Relaxed structures: GeSiO4

The amount of N in strained GeSiO4 was varied, by putting it in place of one O atom (next to 1 Ge and 2 Si) in cells of 24, 12 and 6 atoms. In each cell the atoms and the lattice normal to the strained plane relaxed.

GeSiO4 (Cmmm), under +2% of biaxial strain in the (001) plane ({001} on the underlying tetragonal axes), relaxed in PBEsol (GPAW):
{"group": "Cmmm", "cell": {"a": 6.183, "b": 6.252, "c": 2.769}, "sites": [["Ge", "2a", 0, 0, 0], ["O", "4h", 0.2019, 0, 0.5], ["O", "4i", 0, 0.3155, 0], ["Si", "2c", 0, 0.5, 0.5]]}

N substituting for O (next to 1 Ge and 2 Si) in GeSiO4 (Cmmm), under +2% of biaxial strain in the (001) plane ({001} on the underlying tetragonal axes), 6.25% N, spin-polarized, relaxed in PBEsol (GPAW):
{"group": "Imm2", "cell": {"a": 6.183, "b": 11.135, "c": 6.252}, "sites": [["Ge", "2a", 0, 0, 0.0014], ["Ge", "2b", 0, 0.5, 0.0006], ["Ge", "4d", 0, 0.2504, 0.001], ["N", "2b", 0, 0.5, 0.3123], ["O", "2a", 0, 0, 0.3151], ["O", "2a", 0, 0, 0.6844], ["O", "2b", 0, 0.5, 0.6885], ["O", "4d", 0, 0.2485, 0.3154], ["O", "4d", 0, 0.2496, 0.685], ["O", "8e", 0.2019, 0.1247, 0.9997], ["O", "8e", 0.2032, 0.3741, 0.9982], ["Si", "4d", 0, 0.1249, 0.4992], ["Si", "4d", 0, 0.3734, 0.5025]]}

N substituting for O (next to 1 Ge and 2 Si) in GeSiO4 (Cmmm), under +2% of biaxial strain in the (001) plane ({001} on the underlying tetragonal axes), 12.5% N, spin-polarized, relaxed in PBEsol (GPAW):
12
Lattice="-4.3966 0 -2.798 4.3966 0 -2.798 0.0483 -4.3963 -2.798" pbc="T T T"
O 0.942 -3.513 -7.009
N -1.334 -3.029 -5.596
O 0.942 -3.513 -4.182
Si -2.182 -2.19 -4.186
Si 2.215 -2.19 -4.208
O -0.873 -0.904 -4.212
Ge 0.024 -4.372 -2.798
O -1.361 -3.002 -2.798
O -3 -1.381 -2.798
O 1.385 -1.37 -2.798
Ge 0.008 -0.008 -2.798
O -0.873 -0.904 -1.384

N substituting for O (next to 1 Ge and 2 Si) in GeSiO4 (Cmmm), under +2% of biaxial strain in the (001) plane ({001} on the underlying tetragonal axes), 25% N, spin-polarized, relaxed in PBEsol (GPAW):
6
Lattice="0 0 2.8287 4.3966 0 0 -0.0483 4.3963 0" pbc="T T T"
Ge 4.387 0.009 0
N 3.005 1.377 0
O 1.329 3.034 0
O 0.909 0.881 1.414
Si 2.159 2.213 1.414
O 3.478 3.478 1.414
